Relaxed structures: Hg2ZnS2Se

Films of Hg2ZnS2Se with (11-20) faces were cut to different thicknesses. Each has the bulk's composition, and bare surfaces. Indices refer to the conventional cell of the ordered crystal (P3m1). The in-plane lattice was held at the bulk's, and all atoms relaxed.

The (11-20) surface of Hg2ZnS2Se (P3m1), 4.2 Å film, relaxed in PBE:
12
Lattice="10.342 0 0 0 7.1902 0 0 0 15.0756" pbc="T T F"
Se 4.574 6.077 6.151
S 1.001 1.433 6.282
S 7.749 3.79 6.617
Hg 3.357 1.033 7.115
Zn 6.755 5.795 7.183
Hg 10.176 3.443 7.251
Hg 10.176 7.038 7.824
Zn 6.755 2.2 7.892
Hg 3.357 4.628 7.961
S 7.749 0.195 8.458
S 1.001 5.028 8.794
Se 4.574 2.482 8.924

The (11-20) surface of Hg2ZnS2Se (P3m1), 6.2 Å film, relaxed in PBE:
18
Lattice="10.342 0 0 0 7.1902 0 0 0 17.1513" pbc="T T F"
Se 4.574 5.944 6.178
S 0.812 1.224 6.304
S 7.652 3.757 6.611
Hg 3.247 0.924 6.725
Hg 10.103 3.404 6.898
Zn 6.827 5.868 7.058
Hg 0.105 0.142 8.576
S 7.737 0.198 8.576
Se 4.496 2.432 8.576
Zn 6.98 2.584 8.576
S 1.037 4.924 8.576
Hg 3.707 5 8.576
Zn 6.827 5.868 10.093
Hg 10.103 3.404 10.253
Hg 3.247 0.924 10.426
S 7.652 3.757 10.541
S 0.812 1.224 10.847
Se 4.574 5.944 10.973

The (11-20) surface of Hg2ZnS2Se (P3m1), 8.3 Å film, relaxed in PBE:
24
Lattice="10.342 0 0 0 7.1902 0 0 0 19.2269" pbc="T T F"
Se 4.62 6.03 6.053
S 0.885 1.301 6.239
S 7.649 3.719 6.69
Hg 3.307 0.968 6.871
Hg 10.097 3.376 7.085
Zn 6.764 5.803 7.183
Hg 3.475 4.832 8.108
Hg 10.301 7.172 8.185
Zn 6.961 2.484 8.542
S 7.713 0.125 8.654
Se 4.485 2.434 8.72
S 0.964 4.896 8.701
S 0.964 1.301 10.526
Se 4.485 6.029 10.507
S 7.713 3.72 10.573
Zn 6.961 6.079 10.685
Hg 10.301 3.577 11.042
Hg 3.475 1.237 11.118
Zn 6.764 2.208 12.044
Hg 10.097 6.971 12.142
Hg 3.307 4.563 12.356
S 7.649 0.124 12.537
S 0.885 4.896 12.988
Se 4.62 2.435 13.174

The (11-20) surface of Hg2ZnS2Se (P3m1), 10.4 Å film, relaxed in PBE:
30
Lattice="10.342 0 0 0 7.1902 0 0 0 21.3025" pbc="T T F"
Se 4.641 5.946 6.079
S 0.777 1.204 6.247
Hg 3.197 0.832 6.67
S 7.621 3.721 6.76
Hg 10.072 3.341 6.992
Zn 6.78 5.827 7.227
Hg 3.611 4.869 8.311
Hg 10.327 0.09 8.437
Se 4.484 2.365 8.477
S 0.992 4.907 8.554
S 7.699 0.139 8.721
Zn 6.968 2.509 8.668
Hg 3.39 1.249 10.651
S 0.82 1.257 10.651
S 7.686 3.701 10.651
Hg 10.335 3.717 10.651
Se 4.499 5.976 10.651
Zn 6.988 6.072 10.651
S 7.699 0.139 12.582
Zn 6.968 2.509 12.634
S 0.992 4.907 12.748
Se 4.484 2.365 12.825
Hg 10.327 0.09 12.866
Hg 3.611 4.869 12.992
Zn 6.78 5.827 14.075
Hg 10.072 3.341 14.31
S 7.621 3.721 14.542
Hg 3.197 0.832 14.632
S 0.777 1.204 15.056
Se 4.641 5.946 15.223
